Tetragonal PbCdGeTe4 from first principles

The starting structure is that of CdAl2Te4 (I-4), with Al replaced by equal parts of Pb and Ge in one ordered arrangement.

Structure relaxed by PBEsol in the program VASP. Also run on that structure: the hybrid PBE0@PBE (GPAW) and GLLB-SC (GPAW). Relaxed separately: the machine-learned potential PET-MAD-S 1.6.

Computing times, on virtual CPUs of a shared server
Method | k-points | One run
PBEsol (VASP) | 5×5×5 | not given
GLLB-SC (GPAW) | 5×5×5 | 4.1 min on 2 CPUs
PBE0@PBE (GPAW) | 3×3×3 | 4.3 min on 2 CPUs
PET-MAD-S 1.6 | n/a | under 1 s on 1 CPU
One run is the wall time to compute the 7-atom cell from scratch, at fixed geometry with those k-points, plus any analysis of its bands, orbitals and charges, which differs between methods.

A machine-learned potential finds that this structure, once disturbed, distorts and gains at least 18 meV per atom. The PBE0@PBE k-mesh misses a band edge, which was reached by a step of 0.47 eV along the PBEsol bands. Spin-orbit coupling is left out of the properties listed below, though the crystal holds Pb and Te. In GLLB-SC, the valence edge lies off the points of symmetry and was only roughly located, which at times puts the hole mass 10% or more off.

Property | Method and value
Band gap (eV) | PBEsol gives 0.19, PBE0@PBE gives 1.31, GLLB-SC gives 0.57
Formation energy (eV/atom) | PBEsol gives −0.092, PET-MAD-S 1.6 gives −0.239
Volume per atom (Å³) | PBEsol gives 35.85, PET-MAD-S 1.6 gives 39.04
Harmonic-mean electron mass (m_e) | GLLB-SC gives 0.483
Harmonic-mean hole mass (m_e) | GLLB-SC gives 0.55

At 0 K, PET-MAD-S 1.6 finds it unstable against strain.

The crystal is tetragonal (I-4). Its primitive cell in POSCAR format:
PbCdGeTe4
1.0
-3.5812 3.5812 4.8914
3.5812 -3.5812 4.8914
3.5812 3.5812 -4.8914
Ge Cd Te Pb
1 1 4 1
Direct
0.25 0.75 0.5
0 0 0
0.3793 0.9205 0.9819
0.0795 0.0615 0.4588
0.6026 0.6207 0.5412
0.9385 0.3974 0.0181
0.5 0.5 0

Cd has 4 Te at 2.80 Å; Ge has 4 Te at 2.61 Å.